Relaxed structures: Sr3Ti2O7

The amount of Mo in Sr3Ti2O7 was varied, by putting it in place of one Sr atom (12-fold site) in cells of 48 and 24 atoms. In each cell the atoms and the lattice relaxed.

Mo substituting for Sr (12-fold site) in Sr3Ti2O7 (I4/mmm), 8.33% Mo, spin-polarized, relaxed in HSE06:
{"group": "C2/m", "cell": {"a": 10.958, "b": 10.958, "c": 10.533, "beta": 105.05}, "sites": [["Mo", "2a", 0, 0, 0], ["O", "4g", 0, 0.2092, 0], ["O", "4i", 0.1418, 0.5, 0.6172], ["O", "4i", 0.1667, 0, 0.6133], ["O", "4i", 0.2089, 0, 0.9988], ["O", "8j", 0.075, 0.1282, 0.7871], ["O", "8j", 0.0813, 0.3754, 0.8271], ["O", "8j", 0.0963, 0.263, 0.3842], ["O", "8j", 0.168, 0.3755, 0.1739], ["O", "8j", 0.181, 0.1284, 0.211], ["Sr", "2b", 0, 0.5, 0], ["Sr", "4e", 0.25, 0.25, 0], ["Sr", "4i", 0.0904, 0.5, 0.3658], ["Sr", "4i", 0.0945, 0, 0.3693], ["Sr", "8j", 0.157, 0.2517, 0.6285], ["Ti", "4i", 0.1976, 0, 0.8043], ["Ti", "4i", 0.2038, 0.5, 0.8053], ["Ti", "8j", 0.0491, 0.2472, 0.1948]]}

Mo substituting for Sr (12-fold site) in Sr3Ti2O7 (I4/mmm), 8.33% Mo, spin-polarized, relaxed in PBEsol:
{"group": "C2/m", "cell": {"a": 10.935, "b": 10.935, "c": 10.494, "beta": 105.08}, "sites": [["Mo", "2a", 0, 0, 0], ["O", "4g", 0, 0.1987, 0], ["O", "4i", 0.139, 0.5, 0.6155], ["O", "4i", 0.1692, 0, 0.6115], ["O", "4i", 0.1981, 0, 0.9988], ["O", "8j", 0.0739, 0.1281, 0.7838], ["O", "8j", 0.0827, 0.3749, 0.8311], ["O", "8j", 0.0971, 0.2658, 0.3858], ["O", "8j", 0.1678, 0.3751, 0.1699], ["O", "8j", 0.1817, 0.1283, 0.2136], ["Sr", "2b", 0, 0.5, 0], ["Sr", "4e", 0.25, 0.25, 0], ["Sr", "4i", 0.0899, 0.5, 0.3659], ["Sr", "4i", 0.0948, 0, 0.3684], ["Sr", "8j", 0.1571, 0.2522, 0.6284], ["Ti", "4i", 0.1979, 0, 0.8025], ["Ti", "4i", 0.2037, 0.5, 0.8048], ["Ti", "8j", 0.049, 0.2472, 0.1958]]}

Mo substituting for Sr (12-fold site) in Sr3Ti2O7 (I4/mmm), 8.33% Mo, spin-polarized, relaxed in r2SCAN:
{"group": "C2/m", "cell": {"a": 10.984, "b": 10.984, "c": 10.562, "beta": 105.04}, "sites": [["Mo", "2a", 0, 0, 0], ["O", "4g", 0, 0.2081, 0], ["O", "4i", 0.1416, 0.5, 0.616], ["O", "4i", 0.1665, 0, 0.6125], ["O", "4i", 0.2078, 0, 0.9989], ["O", "8j", 0.0752, 0.1283, 0.7872], ["O", "8j", 0.0815, 0.3754, 0.8276], ["O", "8j", 0.0965, 0.263, 0.385], ["O", "8j", 0.1678, 0.3755, 0.1733], ["O", "8j", 0.181, 0.1284, 0.2109], ["Sr", "2b", 0, 0.5, 0], ["Sr", "4e", 0.25, 0.25, 0], ["Sr", "4i", 0.0904, 0.5, 0.3658], ["Sr", "4i", 0.0945, 0, 0.3694], ["Sr", "8j", 0.157, 0.2517, 0.6284], ["Ti", "4i", 0.1977, 0, 0.8044], ["Ti", "4i", 0.2037, 0.5, 0.8054], ["Ti", "8j", 0.0491, 0.2472, 0.1947]]}

Mo substituting for Sr (12-fold site) in Sr3Ti2O7 (I4/mmm), 8.33% Mo, spin-polarized, relaxed in r2SCAN+rVV10:
{"group": "C2/m", "cell": {"a": 10.952, "b": 10.952, "c": 10.531, "beta": 105.05}, "sites": [["Mo", "2a", 0, 0, 0], ["O", "4g", 0, 0.2082, 0], ["O", "4i", 0.1416, 0.5, 0.6153], ["O", "4i", 0.1662, 0, 0.6121], ["O", "4i", 0.208, 0, 0.999], ["O", "8j", 0.0752, 0.1283, 0.7875], ["O", "8j", 0.0813, 0.3755, 0.8276], ["O", "8j", 0.0967, 0.2628, 0.3855], ["O", "8j", 0.1678, 0.3756, 0.1731], ["O", "8j", 0.1811, 0.1284, 0.2106], ["Sr", "2b", 0, 0.5, 0], ["Sr", "4e", 0.25, 0.25, 0], ["Sr", "4i", 0.0904, 0.5, 0.366], ["Sr", "4i", 0.0944, 0, 0.3696], ["Sr", "8j", 0.157, 0.2517, 0.6281], ["Ti", "4i", 0.1979, 0, 0.8046], ["Ti", "4i", 0.204, 0.5, 0.8054], ["Ti", "8j", 0.0488, 0.2473, 0.1946]]}

Mo substituting for Sr (12-fold site) in Sr3Ti2O7 (I4/mmm), 16.7% Mo, spin-polarized, relaxed in HSE06 (doubtful: the result may have an error that comes from the set-up or the analysis):
24
Lattice="-3.8929 3.9421 0.0186 -3.8688 -3.9185 0.02 1.8833 1.9575 10.2337" pbc="T T T"
O -2.275 2.095 0.043
O -5.609 2.132 0.102
Sr -3.904 -0.031 0.171
O -3.915 -1.877 1.93
O -5.821 0.091 2.062
O -2.013 0.088 2.061
Ti -5.855 1.939 2.073
Ti -1.993 1.94 2.055
O -3.921 2.001 2.208
Sr -0.037 0.037 3.733
Sr -3.902 -0.013 3.799
O -2.064 -1.906 3.995
O -1.876 2.049 3.997
O -0.112 0.024 6.317
O -3.862 0.088 6.378
Sr -5.82 1.996 6.419
Sr -1.936 1.982 6.424
O -1.974 3.666 8.236
Ti -3.8 0.013 8.285
Ti -0.074 -0.002 8.291
O 0.277 2.037 8.345
O -2.021 0.392 8.401
O -4.313 1.979 8.446
Mo -2.075 5.134 9.6

Mo substituting for Sr (12-fold site) in Sr3Ti2O7 (I4/mmm), 16.7% Mo, spin-polarized, relaxed in PBEsol (doubtful: the result may have an error that comes from the set-up or the analysis):
24
Lattice="-3.8497 3.9203 0.0005 -3.8529 -3.9234 0.0051 1.9191 1.9557 10.2312" pbc="T T T"
O -5.503 2.111 0.059
O -2.236 2.091 0.056
Sr -3.87 -0.052 0.157
O -3.871 -1.906 1.897
O -5.748 0.059 2.041
Ti -5.786 1.935 2.048
O -1.992 0.062 2.057
Ti -1.956 1.939 2.053
O -3.868 1.988 2.214
Sr -0.016 0.053 3.719
Sr -3.871 -0.021 3.789
O -2.062 -1.912 3.999
O -1.825 2.033 4.006
O -0.076 0.03 6.32
O -3.818 0.09 6.335
Sr -1.932 -1.916 6.38
Sr -1.932 1.949 6.409
O -1.94 3.558 8.225
Ti -3.814 0.01 8.278
Ti -0.066 0.007 8.268
O 0.348 2.01 8.345
O -1.943 0.383 8.393
O -4.232 2.01 8.393
Mo -1.948 5.085 9.523

Mo substituting for Sr (12-fold site) in Sr3Ti2O7 (I4/mmm), 16.7% Mo, spin-polarized, relaxed in r2SCAN+rVV10 (doubtful: the result may have an error that comes from the set-up or the analysis):
24
Lattice="-3.8766 3.9247 0.0129 -3.8567 -3.9052 0.0208 1.8838 1.9424 10.2405" pbc="T T T"
O -2.25 2.082 0.043
O -5.592 2.118 0.091
Sr -3.895 -0.036 0.167
O -3.899 -1.903 1.921
Ti -1.982 1.94 2.048
O -5.79 0.064 2.055
O -2.011 0.059 2.057
Ti -5.833 1.941 2.066
O -3.904 1.983 2.196
Sr -0.033 0.035 3.74
Sr -3.889 -0.005 3.814
O -2.054 -1.912 4.011
O -1.87 2.025 4.009
O -0.095 0.014 6.324
O -3.851 0.09 6.365
Sr -5.804 1.992 6.422
Sr -1.936 1.97 6.427
O -1.965 3.64 8.236
Ti -3.805 0.014 8.301
Ti -0.063 0.006 8.3
O 0.264 2.015 8.34
O -1.987 0.372 8.399
O -4.266 1.994 8.448
Mo -2.054 5.124 9.608
